Relaxed structures from a DFT study of interstitial N in As2Se3 (C2/m)

They can include metastable forms and reference structures, such as a clean host or a free molecule. Learned potentials proposed many of the starting structures, and made any amorphous part.

A periodic cell (As40NSe60, charge -3), relaxed in r2SCAN+rVV10:
101
Lattice="-13.6814 0 -0.0324 -6.0329 9.333 -9.487 -6.0329 -9.333 -9.487" pbc="T T T"
Se -13.823 -0.086 -18.698
As -16.203 -0.045 -17.655
Se -18.584 0.016 -16.274
Se -11.867 1.523 -16.269
Se -11.822 -2.044 -16.187
Se -22.106 0.006 -15.958
Se -15.391 -1.885 -15.878
Se -15.362 1.845 -15.828
As -17.592 1.855 -14.872
As -10.729 -3.785 -14.775
As -17.58 -1.895 -14.849
As -11.259 -0.207 -14.67
As -11.057 3.304 -14.655
As -13.947 4.163 -14.143
As -20.966 -1.955 -13.68
As -13.622 -0.085 -13.74
As -14.09 -3.749 -13.622
As -20.926 1.843 -13.563
Se -16.362 -3.707 -12.817
Se -16.388 3.694 -12.668
Se -9.411 -5.609 -12.621
Se -9.447 -1.9 -12.587
Se -16.451 0.011 -12.569
Se -9.465 1.749 -12.563
Se -9.605 5.523 -12.607
Se -19.873 -3.715 -12.322
Se -13.051 1.711 -12.256
Se -13.177 5.756 -12.345
Se -13.124 -5.578 -12.221
Se -13.087 -1.968 -12.197
Se -19.949 0.018 -12.172
Se -20 3.72 -12.237
As -15.44 1.852 -11.217
As -15.611 5.491 -10.951
As -15.623 -1.682 -10.94
As -8.579 -7.544 -10.809
As -8.646 -3.749 -10.805
As -8.581 0.014 -10.82
As -8.728 3.714 -10.805
As -8.721 7.415 -10.819
As -15.602 -5.58 -10.691
Se -10.971 -3.76 -9.864
Se -10.988 -7.432 -9.8
Se -17.953 -5.487 -9.821
Se -17.94 -1.766 -9.779
Se -11.054 -0.051 -9.806
Se -11.09 3.708 -9.82
Se -17.903 5.51 -9.825
Se -11.07 7.48 -9.818
Se -17.911 1.877 -9.731
Se -14.666 -0.052 -9.251
Se -14.628 3.814 -9.322
Se -14.614 7.51 -9.257
Se -14.683 -7.417 -9.207
Se -7.862 5.565 -9.174
Se -7.769 -5.661 -9.124
Se -14.737 -3.819 -9.117
Se -7.813 -1.861 -9.15
Se -7.843 1.866 -9.109
As -16.955 3.725 -8.388
As -17.081 -3.722 -8.283
As -10.163 -1.796 -8.305
As -16.958 0.09 -8.273
As -10.089 -5.698 -8.221
As -10.195 1.873 -8.172
As -10.207 5.578 -8.196
As -16.838 7.533 -8.06
As -17.011 -7.637 -7.984
Se -6.01 -3.348 -6.875
Se -5.777 0.108 -6.655
Se -12.635 1.854 -6.698
Se -5.714 3.749 -6.668
Se -12.618 5.613 -6.704
Se -12.585 -5.585 -6.646
Se -12.587 -1.96 -6.623
Se -9.39 3.732 -6.373
Se -9.394 0.018 -6.341
Se -16.55 -5.619 -6.211
Se -9.249 -3.678 -6.196
Se -16.233 -1.871 -6.154
Se -16.129 1.869 -6.236
Se -16.101 5.645 -6.185
N -6.267 -4.777 -5.751
As -4.845 -1.756 -5.33
As -11.587 -0.009 -5.306
As -4.699 1.918 -5.314
As -11.582 3.715 -5.319
As -11.542 -3.76 -5.236
As -15.029 -0.088 -4.295
As -15.061 -3.788 -4.203
As -14.848 3.668 -4.162
As -8.117 -1.688 -4.131
As -8.097 1.925 -4.114
Se -10.352 1.904 -3.254
Se -10.375 -1.792 -3.224
Se -3.487 0.001 -3.12
Se -13.994 -1.968 -2.871
Se -13.893 1.811 -2.795
Se -7.077 0.106 -2.731
As -9.513 0.008 -1.226
Se -11.833 -0.076 -0.243

A periodic cell (As40NSe60, charge -1), relaxed in r2SCAN+rVV10:
101
Lattice="-13.6814 0 -0.0324 -6.0329 9.333 -9.487 -6.0329 -9.333 -9.487" pbc="T T T"
Se -13.908 -0.017 -18.662
As -16.231 -0.013 -17.68
Se -11.841 -1.945 -16.235
Se -18.704 -0.013 -16.226
Se -11.919 1.623 -16.179
Se -15.437 -1.864 -15.807
Se -22.278 -0.024 -15.772
Se -15.481 1.877 -15.83
As -10.817 -3.77 -14.862
As -17.67 -1.868 -14.866
As -17.7 1.857 -14.871
As -10.842 -0.151 -14.836
As -11.024 3.405 -14.729
As -14.097 -3.751 -13.593
As -20.904 -1.884 -13.599
As -14.117 0.003 -13.641
As -20.943 1.83 -13.588
As -14.145 3.746 -13.554
Se -9.466 -5.592 -12.657
Se -16.327 -3.711 -12.661
Se -16.34 0.021 -12.717
Se -9.438 -1.897 -12.595
Se -16.375 3.762 -12.647
Se -9.511 5.552 -12.625
Se -9.462 1.77 -12.54
Se -13.058 -1.85 -12.307
Se -19.875 -0.01 -12.265
Se -13.109 -5.624 -12.23
Se -19.876 -3.74 -12.234
Se -13.123 1.857 -12.219
Se -19.941 3.715 -12.238
Se -13.114 5.591 -12.191
As -15.55 1.857 -10.857
As -8.75 -7.479 -10.807
As -8.682 -3.747 -10.76
As -15.472 -1.907 -10.768
As -8.701 3.709 -10.775
As -15.556 5.616 -10.784
As -8.739 7.424 -10.81
As -15.557 -5.483 -10.683
As -8.651 -0.029 -10.746
Se -11.024 -3.729 -9.865
Se -11.114 -7.496 -9.83
Se -17.825 -1.806 -9.842
Se -10.994 -0.02 -9.819
Se -17.887 1.884 -9.834
Se -11.045 3.706 -9.799
Se -17.897 5.61 -9.799
Se -11.075 7.442 -9.818
Se -17.938 -5.534 -9.742
Se -14.498 -3.7 -9.3
Se -7.9 -5.71 -9.168
Se -14.629 0.037 -9.216
Se -14.665 3.735 -9.188
Se -7.842 5.599 -9.159
Se -14.676 7.485 -9.178
Se -14.74 -7.403 -9.112
Se -7.807 -1.957 -9.063
Se -7.82 1.864 -9.11
As -16.988 0.077 -8.257
As -17.081 -7.39 -8.208
As -10.255 -5.639 -8.226
As -10.16 -1.899 -8.158
As -10.158 1.848 -8.166
As -16.984 3.754 -8.196
As -10.188 5.588 -8.184
As -16.991 7.482 -8.198
As -17.121 -3.534 -7.984
N -5.002 -3.072 -6.918
Se -12.727 -5.618 -6.773
Se -12.66 -1.839 -6.783
Se -5.748 0.103 -6.773
Se -12.63 1.856 -6.72
Se -5.79 3.742 -6.737
Se -12.641 5.593 -6.75
Se -6.295 -4.32 -6.601
Se -9.51 -3.764 -6.276
Se -16.088 -1.749 -6.319
Se -9.377 -0.032 -6.321
Se -16.194 1.907 -6.324
Se -9.396 3.731 -6.309
Se -16.218 5.601 -6.336
Se -16.486 -5.585 -6.227
As -4.717 -1.859 -5.533
As -11.763 -3.735 -5.424
As -11.603 0.002 -5.356
As -4.761 1.889 -5.373
As -11.628 3.729 -5.369
As -14.931 -3.759 -4.114
As -8.056 -1.878 -4.107
As -14.895 -0.002 -4.102
As -8.076 1.862 -4.132
As -14.859 3.725 -4.083
Se -10.294 -1.855 -3.16
Se -3.463 -0.045 -3.217
Se -10.315 1.851 -3.231
Se -13.918 -1.901 -2.757
Se -7.046 -0.006 -2.776
Se -13.913 1.873 -2.672
As -9.563 0.036 -1.351
Se -11.866 0.001 -0.363

A periodic cell (As40NSe60, charge +1), relaxed in r2SCAN+rVV10:
101
Lattice="-13.6814 0 -0.0324 -6.0329 9.333 -9.487 -6.0329 -9.333 -9.487" pbc="T T T"
Se -13.967 -0.044 -18.639
As -16.333 0.018 -17.716
Se -11.872 -1.897 -16.279
Se -11.852 1.836 -16.285
Se -18.769 0.007 -16.249
Se -22.321 -0.029 -15.854
Se -15.542 -1.907 -15.847
Se -15.526 1.887 -15.844
As -10.856 -3.716 -14.876
As -17.772 -1.872 -14.881
As -10.895 -0.024 -14.916
As -17.757 1.887 -14.894
As -10.808 3.633 -14.823
As -14.287 -3.832 -13.83
As -14.263 0.02 -13.824
As -14.241 3.808 -13.807
As -21.057 -1.949 -13.653
As -21.12 1.993 -13.747
Se -9.613 5.623 -12.82
Se -16.416 -3.723 -12.665
Se -9.58 -1.912 -12.681
Se -16.407 0.007 -12.705
Se -9.598 1.872 -12.707
Se -16.398 3.722 -12.678
Se -9.545 -5.602 -12.608
Se -13.241 -1.9 -12.473
Se -13.193 1.915 -12.495
Se -13.134 -5.571 -12.335
Se -20 -3.736 -12.281
Se -20.061 3.773 -12.342
Se -13.12 5.563 -12.331
Se -20.132 -0.011 -12.117
As -15.422 -1.908 -10.944
As -15.428 1.9 -10.919
As -8.762 -7.42 -10.777
As -15.541 -5.604 -10.807
As -8.808 -3.689 -10.801
As -8.505 -0.015 -10.773
As -8.81 3.624 -10.757
As -15.55 5.589 -10.825
As -8.775 7.494 -10.769
Se -12.042 -0.061 -10.299
Se -17.848 1.855 -9.851
Se -17.883 5.552 -9.856
Se -11.105 -7.428 -9.829
Se -17.882 -5.557 -9.822
Se -11.106 -3.625 -9.828
Se -17.907 -1.863 -9.778
Se -11.14 3.554 -9.813
Se -11.121 7.425 -9.815
Se -14.273 -0.004 -9.294
Se -14.686 -7.464 -9.194
Se -14.641 -3.713 -9.243
Se -7.814 1.883 -9.235
Se -14.644 3.714 -9.229
Se -14.695 7.444 -9.18
Se -7.91 -5.553 -9.142
Se -7.83 -1.791 -9.147
Se -7.941 5.53 -9.15
N -10.794 0.038 -8.98
As -17.028 -7.493 -8.214
As -10.248 -5.489 -8.212
As -16.99 -3.689 -8.228
As -17.214 0.002 -8.214
As -16.986 3.705 -8.236
As -10.251 5.536 -8.187
As -17.025 7.452 -8.218
As -10.232 -1.632 -8.105
As -10.292 1.704 -8.122
Se -5.629 0.077 -6.932
Se -12.708 -5.554 -6.755
Se -5.774 3.766 -6.799
Se -5.696 -3.786 -6.665
Se -12.661 -1.824 -6.69
Se -12.635 1.84 -6.707
Se -12.727 5.564 -6.717
Se -16.192 -5.662 -6.279
Se -9.432 -3.731 -6.283
Se -16.177 -1.879 -6.287
Se -16.233 1.906 -6.269
Se -16.236 5.617 -6.297
Se -9.394 -0.008 -6.204
Se -9.438 3.751 -6.221
As -11.657 -3.735 -5.354
As -4.798 1.909 -5.415
As -11.652 -0.013 -5.263
As -11.675 3.749 -5.319
As -4.6 -2.092 -5.149
As -14.955 -3.675 -4.221
As -8.067 -1.872 -4.135
As -14.942 0.017 -4.107
As -8.063 1.863 -4.113
As -14.96 3.705 -4.133
Se -10.314 -1.878 -3.179
Se -10.315 1.856 -3.171
Se -3.499 0.015 -3.129
Se -13.963 -1.875 -2.762
Se -7.061 -0.015 -2.752
Se -13.934 1.876 -2.737
As -9.513 -0.01 -1.343
Se -11.857 -0.007 -0.357

A periodic cell (As40NSe60, charge +3), relaxed in r2SCAN+rVV10:
101
Lattice="-13.6814 0 -0.0324 -6.0329 9.333 -9.487 -6.0329 -9.333 -9.487" pbc="T T T"
Se -13.937 0.002 -18.774
As -16.253 0.005 -17.731
Se -11.986 -1.867 -16.412
Se -18.729 0 -16.367
Se -11.988 1.871 -16.413
Se -22.427 0.003 -15.986
Se -15.478 -1.825 -15.877
Se -15.484 1.831 -15.878
As -11.009 0.003 -15.063
As -11.029 -3.714 -14.992
As -17.742 1.801 -14.956
As -11.034 3.72 -14.992
As -17.734 -1.799 -14.95
As -14.065 -3.705 -13.553
As -20.691 -1.816 -13.626
As -20.691 1.82 -13.628
As -14.07 3.708 -13.551
As -14.014 0.001 -13.527
Se -9.395 -1.634 -12.806
Se -9.393 1.636 -12.803
Se -9.588 -5.52 -12.696
Se -16.311 -3.653 -12.662
Se -16.315 3.654 -12.653
Se -9.592 5.519 -12.689
Se -16.272 0 -12.608
Se -13.145 -5.621 -12.231
Se -19.97 -3.707 -12.222
Se -13.033 -1.857 -12.173
Se -19.862 0.003 -12.201
Se -13.032 1.861 -12.177
Se -19.968 3.711 -12.227
Se -13.151 5.617 -12.229
N -9.317 0 -11.932
As -8.81 -7.482 -10.885
As -8.807 7.474 -10.881
As -15.595 -5.514 -10.759
As -15.55 -1.825 -10.79
As -15.543 1.83 -10.789
As -15.601 5.516 -10.765
As -8.858 -3.803 -10.743
As -8.853 3.8 -10.738
As -9.071 0.002 -10.094
Se -11.134 -7.473 -9.878
Se -17.973 -5.512 -9.867
Se -17.974 5.523 -9.871
Se -11.13 7.471 -9.874
Se -17.884 -1.833 -9.817
Se -17.88 1.838 -9.816
Se -11.178 -3.734 -9.744
Se -11.17 3.734 -9.743
Se -11.372 -0.001 -9.46
Se -14.782 -7.492 -9.216
Se -7.937 -5.564 -9.216
Se -14.729 -3.806 -9.161
Se -7.89 -1.82 -9.224
Se -7.885 1.824 -9.222
Se -14.725 3.81 -9.165
Se -7.928 5.568 -9.216
Se -14.78 7.497 -9.217
Se -14.671 0 -9.11
As -17.144 -7.484 -8.267
As -17.14 7.488 -8.266
As -10.289 -5.695 -8.194
As -17.107 -3.745 -8.225
As -17.018 0.006 -8.153
As -17.103 3.753 -8.226
As -10.285 5.701 -8.192
As -10.478 -2.017 -7.897
As -10.471 2.021 -7.894
Se -12.705 -5.697 -6.792
Se -5.883 -3.673 -6.82
Se -5.879 3.685 -6.825
Se -12.699 5.698 -6.786
Se -5.805 0.004 -6.743
Se -12.629 -2.022 -6.644
Se -12.618 2.022 -6.63
Se -16.411 -5.675 -6.324
Se -9.485 -3.836 -6.287
Se -16.273 -1.897 -6.305
Se -16.272 1.903 -6.311
Se -9.481 3.836 -6.285
Se -16.408 5.683 -6.33
Se -9.387 -0.002 -6.186
As -4.838 -1.871 -5.374
As -4.837 1.882 -5.376
As -11.721 -3.89 -5.317
As -11.71 3.898 -5.307
As -11.346 0.01 -4.845
As -14.994 -3.798 -4.179
As -8.101 -1.873 -4.189
As -14.994 -0.001 -4.242
As -8.096 1.869 -4.192
As -14.986 3.802 -4.174
Se -10.397 -1.896 -3.297
Se -10.394 1.899 -3.302
Se -3.536 0.001 -3.205
Se -13.997 -1.899 -2.86
Se -13.992 1.902 -2.859
Se -7.134 -0.003 -2.826
As -9.578 -0.002 -1.314
Se -11.954 0.004 -0.443

A periodic cell (As20NSe30, charge -3), relaxed in r2SCAN+rVV10:
51
Lattice="-0.8078 0 9.4708 6.8407 -9.333 0.0162 6.8407 9.333 0.0162" pbc="T T T"
Se 5.216 -5.474 0.142
Se 5.052 5.627 0.214
Se 5.061 -1.843 0.279
N 10.941 -0.634 0.265
Se 5.052 1.895 0.288
Se 12.455 0.394 0.366
As 9.372 -0.103 1.126
As 9.381 3.707 1.231
As 9.305 -3.926 1.39
As 2.805 -1.711 1.412
As 2.766 1.7 1.387
Se 7.21 3.867 2.568
Se 6.981 7.429 2.597
Se 6.997 -7.377 2.718
Se 7.178 -3.889 2.71
Se 3.475 0.015 3.032
Se 3.495 -3.628 3.202
Se 7.093 0.004 3.15
Se 3.493 3.707 3.161
Se 10.456 1.837 3.302
Se 10.505 -1.798 3.482
As 8.059 5.64 3.997
As 0.355 -0.026 4.123
As 8.127 -5.602 4.177
As 8.319 1.747 4.42
As 8.293 -1.581 4.611
As 11.632 -0.088 4.977
As 4.776 -5.54 5.188
As 4.729 5.677 5.29
As 4.726 -1.794 5.368
As 4.85 1.911 5.469
Se 9.329 -3.808 6.243
Se 9.477 3.813 6.229
Se 2.492 -1.773 6.293
Se 8.914 0.114 6.257
Se 2.583 1.868 6.284
Se 5.756 7.471 6.543
Se 5.88 -7.28 6.606
Se 5.784 -3.619 6.585
Se 5.819 3.727 6.769
Se 5.674 0.02 6.857
As 3.344 -3.703 8.098
As 3.338 0.012 8.105
As 10.757 2.003 8.182
As 3.392 3.753 8.179
As 10.005 -1.948 8.369
Se 7.86 -5.529 9.147
Se 7.882 5.476 9.082
Se 7.614 -1.978 9.186
Se 1.026 0.01 9.166
Se 7.915 1.841 9.2

A periodic cell (As40NSe60, charge -3), relaxed in r2SCAN+rVV10:
101
Lattice="-13.6814 0 -0.0324 -6.0329 9.333 -9.487 -6.0329 -9.333 -9.487" pbc="T T T"
As -16.44 -0.101 -17.833
Se -11.935 -1.834 -16.271
Se -11.858 1.955 -16.243
Se -22.229 -0.016 -16.022
Se -15.382 1.804 -15.955
Se -18.781 0.015 -15.842
Se -15.509 -1.905 -15.702
As -10.843 -3.694 -14.875
As -17.565 1.914 -14.881
As -11.372 0.05 -14.75
As -10.744 3.751 -14.775
As -17.552 -1.63 -14.439
As -13.753 0.028 -13.871
As -14.254 -3.684 -13.801
As -14.217 3.777 -13.777
As -21.01 -1.808 -13.626
As -21.054 1.866 -13.587
Se -9.464 -5.537 -12.778
Se -16.382 3.755 -12.774
Se -16.393 -3.814 -12.716
Se -9.572 -1.822 -12.698
Se -16.686 -0.036 -12.707
Se -9.572 5.51 -12.73
Se -9.603 1.842 -12.631
Se -13.179 -1.876 -12.388
Se -13.095 -5.589 -12.325
Se -19.972 -3.628 -12.297
Se -13.185 1.871 -12.289
Se -13.15 5.586 -12.348
Se -19.986 3.658 -12.231
Se -20.112 0.009 -12.131
As -15.722 -1.788 -11.067
As -8.268 -7.387 -10.867
As -8.783 -3.701 -10.875
As -15.521 1.912 -10.885
As -15.455 -5.592 -10.793
As -8.795 -0.001 -10.848
As -15.643 5.618 -10.838
As -8.805 3.732 -10.717
As -8.947 7.411 -10.534
Se -10.994 -7.489 -9.854
Se -17.851 -5.476 -9.874
Se -11.087 -3.787 -9.899
Se -17.976 5.51 -9.918
Se -17.952 -1.873 -9.794
Se -11.194 -0.071 -9.812
Se -11.146 3.701 -9.804
Se -11.334 7.319 -9.839
Se -17.993 1.829 -9.745
Se -14.73 0.015 -9.36
Se -7.266 -8.997 -9.279
Se -14.663 -3.699 -9.269
Se -14.712 3.656 -9.334
Se -14.623 -7.451 -9.199
Se -7.789 -5.492 -9.248
Se -7.902 -1.859 -9.21
Se -7.944 1.837 -9.157
Se -14.716 7.388 -9.209
N -8.823 8.694 -9.181
Se -7.964 5.533 -9.105
As -10.169 -5.734 -8.28
As -16.999 -3.763 -8.349
As -10.235 -1.891 -8.259
As -17.179 3.759 -8.273
As -17.042 0.059 -8.238
As -10.315 1.779 -8.23
As -16.936 -7.561 -8.08
As -16.989 7.591 -8.104
As -10.431 5.516 -7.988
Se -12.598 -5.609 -6.806
Se -12.684 -1.923 -6.782
Se -12.742 1.722 -6.811
Se -5.757 3.764 -6.767
Se -12.758 5.413 -6.819
Se -5.708 -3.703 -6.642
Se -5.723 -0.036 -6.646
Se -9.482 -0.035 -6.39
Se -16.213 1.892 -6.367
Se -16.276 5.677 -6.379
Se -16.187 -5.671 -6.303
Se -9.394 -3.726 -6.292
Se -9.569 3.665 -6.335
Se -16.12 -1.881 -6.173
As -11.859 3.663 -5.46
As -11.637 -3.762 -5.4
As -11.706 -0.069 -5.424
As -4.68 1.815 -5.287
As -4.711 -1.881 -5.223
As -15.077 -0.271 -4.395
As -8.092 -1.864 -4.172
As -14.866 3.82 -4.19
As -14.961 -3.83 -4.149
As -8.019 1.859 -4.123
Se -10.31 -1.828 -3.199
Se -3.48 0.039 -3.248
Se -10.254 1.845 -3.181
Se -13.957 -1.943 -2.923
Se -6.998 -0.003 -2.818
Se -13.848 2.052 -2.799
As -9.491 0.043 -1.344
Se -11.779 0.055 -0.422

A periodic cell (As20NSe30, charge -3), relaxed in r2SCAN+rVV10:
51
Lattice="-0.8078 0 9.4708 6.8407 -9.333 0.0162 6.8407 9.333 0.0162" pbc="T T T"
Se 5.092 -1.847 0.196
Se 5.138 5.632 0.23
Se 5.016 -5.672 0.274
Se 11.806 0.083 0.302
Se 5.066 1.703 0.487
As 9.649 -3.814 1.197
As 9.504 -0.071 1.187
As 2.742 1.995 1.286
As 2.501 -1.947 1.469
As 9.676 3.845 1.585
Se 7.142 -3.601 2.529
Se 7.073 7.348 2.658
Se 6.998 -7.296 2.819
Se 7.055 -0.048 2.831
Se 7.085 3.7 2.847
Se 3.703 -3.753 3.041
Se 10.355 -1.896 3.189
Se 3.465 3.778 3.159
Se 10.275 1.85 3.286
Se 3.357 0.197 3.727
As 8.007 -5.403 3.985
As 8.128 -1.888 4.074
As 8.052 1.836 4.213
As 7.788 5.641 4.23
As 1.085 0.433 4.472
As 4.767 1.718 5.202
As 5.42 5.673 5.196
As 4.565 -5.595 5.269
As 11.47 -0.027 5.274
As 4.701 -1.919 5.425
Se 9.286 -0.102 6.232
Se 1.598 1.928 6.326
N 3.435 2.333 6.256
Se 9.233 3.766 6.275
Se 9.418 -3.83 6.434
Se 2.482 -1.92 6.388
Se 5.555 -7.497 6.666
Se 5.692 -3.821 6.702
Se 5.786 -0.142 6.667
Se 5.843 7.583 6.662
Se 6.054 3.978 6.787
As 3.726 3.739 7.668
As 10.206 -2.084 8.037
As 3.339 -3.668 8.166
As 10.039 1.861 8.258
As 3.352 -0.032 8.388
Se 7.889 -1.943 9.131
Se 7.909 -5.669 9.232
Se 7.757 1.791 9.219
Se 0.978 -0.012 9.274
Se 7.85 5.688 9.358

A periodic cell (As40NSe60, charge -3), relaxed in r2SCAN+rVV10:
101
Lattice="-13.6814 0 -0.0324 -6.0329 9.333 -9.487 -6.0329 -9.333 -9.487" pbc="T T T"
Se -13.904 0.023 -18.619
As -16.22 -0.051 -17.763
Se -11.858 -1.989 -16.369
Se -18.716 -0.008 -16.152
Se -11.915 1.963 -16.171
Se -15.466 1.868 -15.718
Se -15.445 -1.895 -15.604
Se -22.297 0.21 -15.38
As -10.961 -3.721 -14.904
As -10.962 3.861 -14.903
As -17.73 -1.885 -14.808
As -17.676 1.877 -14.785
As -10.899 0.306 -14.553
As -14.316 -0.092 -13.766
As -20.903 1.773 -13.786
As -14.19 -3.763 -13.667
As -21.029 -1.931 -13.606
As -14.19 3.732 -13.595
Se -10.422 1.96 -12.755
N -8.583 2.339 -12.72
Se -9.565 -5.629 -12.642
Se -16.368 -3.774 -12.57
Se -9.596 -1.93 -12.647
Se -16.451 -0.01 -12.632
Se -16.41 3.774 -12.628
Se -9.502 5.552 -12.612
Se -13.166 -1.87 -12.348
Se -19.969 -0.135 -12.296
Se -13.289 1.854 -12.267
Se -13.127 -5.62 -12.225
Se -20.004 -3.79 -12.245
Se -13.134 5.568 -12.173
Se -19.702 3.956 -12.132
As -8.399 3.711 -11.298
As -8.818 -3.76 -10.85
As -8.776 7.227 -10.941
As -15.502 -5.582 -10.787
As -15.532 -1.901 -10.802
As -15.676 1.893 -10.826
As -8.747 -7.523 -10.708
As -8.704 -0.009 -10.69
As -15.473 5.679 -10.711
Se -17.896 -1.893 -9.863
Se -11.074 -7.595 -9.781
Se -17.889 -5.642 -9.801
Se -17.972 1.888 -9.834
Se -11.062 7.378 -9.824
Se -11.077 -3.732 -9.732
Se -11.084 0.04 -9.75
Se -11.119 3.692 -9.729
Se -17.903 5.729 -9.743
Se -7.834 -1.805 -9.289
Se -7.84 -5.635 -9.229
Se -14.637 -3.721 -9.211
Se -14.723 0.032 -9.179
Se -7.814 1.778 -9.174
Se -7.84 5.593 -9.247
Se -14.641 7.475 -9.152
Se -14.698 -7.46 -9.055
Se -14.724 3.723 -9.107
As -10.187 1.887 -8.304
As -10.148 5.452 -8.315
As -17.029 -7.34 -8.15
As -17.07 -3.665 -8.181
As -17.031 0.006 -8.228
As -17.039 3.738 -8.14
As -17.245 7.456 -8.135
As -10.077 -5.463 -8.027
As -10.119 -1.946 -8.014
Se -5.784 -3.566 -6.984
Se -12.638 -5.558 -6.668
Se -12.588 -1.868 -6.709
Se -5.836 0.004 -6.702
Se -12.627 1.841 -6.698
Se -5.869 3.671 -6.745
Se -12.664 5.597 -6.711
Se -9.165 -3.734 -6.519
Se -16.24 -1.851 -6.411
Se -16.294 1.863 -6.38
Se -16.344 -5.526 -6.31
Se -9.39 3.725 -6.253
Se -16.336 5.565 -6.306
Se -9.364 -0.057 -6.212
As -4.783 -1.84 -5.41
As -4.845 1.853 -5.358
As -11.632 3.726 -5.376
As -11.581 0.029 -5.304
As -11.892 -3.708 -5.173
As -14.241 -3.664 -4.257
As -8.078 -1.852 -4.059
As -14.902 0.006 -4.141
As -8.088 1.841 -4.102
As -14.977 3.7 -4.108
Se -3.473 -0.039 -3.292
Se -10.308 1.857 -3.169
Se -10.289 -1.863 -3.091
Se -13.934 1.853 -2.755
Se -13.828 -1.756 -2.745
Se -7.04 -0.012 -2.734
As -9.521 -0.046 -1.193
Se -11.884 0.005 -0.289

A periodic cell (As20NSe30, charge -3), relaxed in r2SCAN+rVV10:
51
Lattice="-0.8078 0 9.4708 6.8407 -9.333 0.0162 6.8407 9.333 0.0162" pbc="T T T"
Se 5.072 -1.856 0.276
Se 5.108 1.757 0.314
Se 5.163 5.654 0.25
Se 4.849 -5.558 0.447
Se 11.863 0.086 0.478
As 2.773 1.879 1.204
As 9.651 -3.761 1.304
As 9.328 3.647 1.294
As 2.823 -1.805 1.437
As 9.584 -0.148 1.379
Se 6.593 3.267 2.351
Se 7.058 -7.376 2.71
Se 7.249 -3.771 2.71
Se 6.974 -0.341 2.743
Se 7.14 7.547 2.858
Se 3.897 -3.603 3.18
Se 10.398 -1.82 3.223
Se 3.512 3.692 3.216
Se 3.423 0.068 3.278
Se 9.981 1.916 3.309
N 6.85 4.447 3.781
As 7.677 1.686 3.899
As 8.152 -5.633 4.099
As 8.166 -1.989 4.142
As 1.139 0.105 4.076
As 8.04 5.729 4.458
As 4.499 -2.077 4.974
As 5.649 5.252 4.98
As 4.715 -5.622 5.407
As 11.769 0.06 5.602
As 5.013 1.805 5.576
Se 2.452 -1.822 6.334
Se 9.451 0.061 6.347
Se 2.695 1.945 6.28
Se 9.485 -3.683 6.441
Se 9.315 3.749 6.355
Se 5.683 -3.707 6.519
Se 5.787 -7.309 6.885
Se 5.826 0.001 6.904
Se 5.948 3.689 6.88
Se 5.804 7.737 7.017
As 10.288 -1.941 8.008
As 3.422 3.918 7.991
As 3.214 -3.746 8.113
As 3.509 -0.033 8.143
As 10.225 1.83 8.358
Se 7.934 -5.551 9.191
Se 1.061 0.051 9.243
Se 7.835 1.857 9.226
Se 7.816 5.678 9.18
Se 7.869 -1.905 9.265

A periodic cell (As40NSe60, charge -3), relaxed in r2SCAN+rVV10:
101
Lattice="-13.6814 0 -0.0324 -6.0329 9.333 -9.487 -6.0329 -9.333 -9.487" pbc="T T T"
Se -13.914 0.026 -18.581
As -16.207 -0.137 -17.691
Se -11.867 -1.885 -16.276
Se -18.766 -0.198 -16.223
Se -11.9 1.865 -16.243
Se -15.455 -1.889 -15.855
Se -22.34 0.003 -15.869
Se -15.544 1.798 -15.736
As -10.817 -3.702 -14.873
As -17.693 -1.972 -14.892
As -10.891 -0.009 -14.93
As -17.805 1.654 -14.924
As -10.81 3.708 -14.874
As -14.222 3.618 -13.678
As -20.988 -1.869 -13.564
As -14.097 -0.023 -13.557
As -14.033 -3.707 -13.532
As -20.903 1.777 -13.547
Se -9.504 1.868 -12.704
Se -9.509 -5.578 -12.646
Se -16.284 -3.712 -12.618
Se -9.539 -1.862 -12.622
Se -16.334 -0.032 -12.628
Se -16.418 3.707 -12.649
Se -9.533 5.621 -12.571
Se -13.184 5.513 -12.469
Se -13.032 -5.499 -12.161
Se -19.956 -3.69 -12.22
Se -13.064 -1.84 -12.175
Se -19.942 -0.05 -12.178
Se -13.121 1.841 -12.226
Se -19.89 3.573 -12.195
As -8.792 3.859 -11.032
As -8.643 7.382 -10.99
As -15.558 5.585 -10.923
As -15.541 -5.557 -10.769
As -15.587 1.866 -10.778
As -8.67 -7.47 -10.712
As -8.808 -3.691 -10.731
As -15.561 -1.867 -10.728
As -8.711 0.015 -10.645
Se -17.879 -5.567 -9.851
Se -17.885 5.601 -9.896
Se -11.062 -7.402 -9.769
Se -17.88 -1.856 -9.777
Se -17.902 1.853 -9.77
Se -11.082 3.723 -9.84
Se -11.13 7.463 -9.778
Se -11.074 -3.711 -9.701
Se -11.032 -0.009 -9.713
Se -7.844 5.617 -9.27
Se -14.726 -7.509 -9.204
Se -14.689 3.75 -9.195
Se -14.672 7.48 -9.244
Se -7.908 -5.605 -9.111
Se -14.636 -3.727 -9.131
Se -7.829 -1.842 -9.143
Se -14.68 0.039 -9.138
Se -7.844 1.848 -9.111
As -17.071 -7.528 -8.28
As -10.184 5.624 -8.314
As -17.031 7.538 -8.34
As -10.249 -5.696 -8.154
As -10.146 1.948 -8.216
As -17.002 3.782 -8.191
As -17.004 -3.747 -8.11
As -17.008 0.01 -8.138
As -10.13 -1.852 -7.953
Se -12.889 -6.139 -7.032
Se -5.718 -3.708 -6.754
Se -12.665 5.553 -6.761
Se -12.606 -1.688 -6.662
Se -5.773 0 -6.682
Se -12.648 1.938 -6.706
Se -5.797 3.758 -6.744
Se -16.285 -5.656 -6.404
Se -16.197 -1.874 -6.323
Se -9.39 0.062 -6.251
Se -16.238 1.9 -6.337
Se -9.366 3.759 -6.32
Se -16.244 5.627 -6.341
Se -9.153 -3.686 -6.233
N -13.042 -4.764 -5.828
As -4.772 1.914 -5.352
As -11.585 3.759 -5.385
As -4.726 -1.844 -5.329
As -11.639 0.133 -5.328
As -11.926 -3.51 -5.043
As -14.305 -4.165 -4.582
As -8.287 -2.138 -4.502
As -14.921 3.791 -4.097
As -14.812 0.031 -3.993
As -7.919 1.905 -4.02
Se -10.294 -1.836 -3.17
Se -3.45 0.036 -3.202
Se -10.204 1.921 -3.194
Se -13.913 2.005 -2.673
Se -7.031 0.152 -2.609
Se -13.959 -1.631 -2.523
As -9.334 0.013 -1.438
Se -11.895 0.005 -0.383
